Relaxed structures: GeSe

A uniaxial stress strained a sheet of GeSe along a shortest lattice vector. Positive strain is tensile. The atoms and the rest of the lattice relaxed, so that the only stress is the imposed one.

A sheet of GeSe, +0.8% uniaxial strain along a shortest lattice vector, relaxed in PBEsol (GPAW):
4
Lattice="3.9704 0 0 0 4.0347 0 0 0 15.7254" pbc="T T F"
Se 2.978 3.888 6.537
Ge 0.993 1.642 6.693
Ge 2.978 3.66 9.032
Se 0.993 1.87 9.189

A sheet of GeSe, +1.6% uniaxial strain along a shortest lattice vector, relaxed in PBEsol (GPAW):
4
Lattice="4.0019 0 0 0 4.0137 0 0 0 15.7254" pbc="T T F"
Se 3.001 3.864 6.537
Ge 1 1.637 6.695
Ge 3.001 3.644 9.03
Se 1 1.857 9.189

A sheet of GeSe, +2.4% uniaxial strain along a shortest lattice vector, relaxed in PBEsol (GPAW):
4
Lattice="4.0334 0 0 0 3.9944 0 0 0 15.7254" pbc="T T F"
Se 3.025 3.842 6.537
Ge 1.008 1.633 6.697
Ge 3.025 3.63 9.028
Se 1.008 1.845 9.188

A sheet of GeSe, +2.4% uniaxial strain along a shortest lattice vector, other dimensions held, relaxed in PBEsol (GPAW):
4
Lattice="4.0334 0 0 0 4.0568 0 0 0 15.7254" pbc="T T F"
Se 3.025 3.921 6.548
Ge 1.008 1.639 6.691
Ge 3.025 3.667 9.035
Se 1.008 1.893 9.178
